Crystal record: Ti2Nb2AlC3 (P3m1)

Ti2Nb2AlC3 was derived from Ta2Nb2AlC3 (P3m1; itself made from Nb4AlC3 by substitution) by replacing Ta by Ti.

PBE: plane-wave DFT (GPAW), gave the structure
PET-OMAD-S: machine-learned potential, relaxed for itself

Computing times, on virtual CPUs of a shared server
Method | k-points | One run
PBE (GPAW) | 11×11×1 | 2 min on 6 CPUs
PET-OMAD-S | n/a | under 1 s on 1 CPU
One run is the wall time to compute the 16-atom cell from scratch, at fixed geometry with those k-points, plus any analysis of its bands, orbitals and charges, which differs between methods.

The density of states is a broadened average over interpolated bands, and can be 20% or more from the value at the Fermi level itself. The formation energy's elemental references include diamond-cubic C.

Method | Formation energy (eV/atom) | Volume per atom (Å³) | Bulk modulus (GPa) | Density of states within 0.4 eV of E_F (states/eV per atom)
PBE | −0.747 | 12.58 | n/a | 0.31
PET-OMAD-S | −0.745 | 12.31 | 178 | n/a

It has no band gap in PBE, and the states at the Fermi level are mainly Ti d and Nb d.

At 0 K, PET-OMAD-S finds no imaginary vibration in a supercell of 64 atoms.

The crystal is trigonal (P3m1). Its primitive cell in POSCAR format:
Ti2Nb2AlC3
1.0
0 2.7016 1.5598
0 -2.7016 1.5598
23.8894 0 0
C Al Nb Ti
6 2 4 4
Direct
0.3333 0.6667 0.8873
0.6667 0.3333 0.3931
0.6667 0.3333 0.109
0 0 0.4984
0.3333 0.6667 0.6093
0 0 0.9991
0.3333 0.6667 0.2546
0.6667 0.3333 0.7478
0 0 0.1595
0.6667 0.3333 0.9426
0.3333 0.6667 0.0542
0.6667 0.3333 0.5517
0 0 0.8411
0 0 0.3492
0 0 0.6538
0.3333 0.6667 0.4494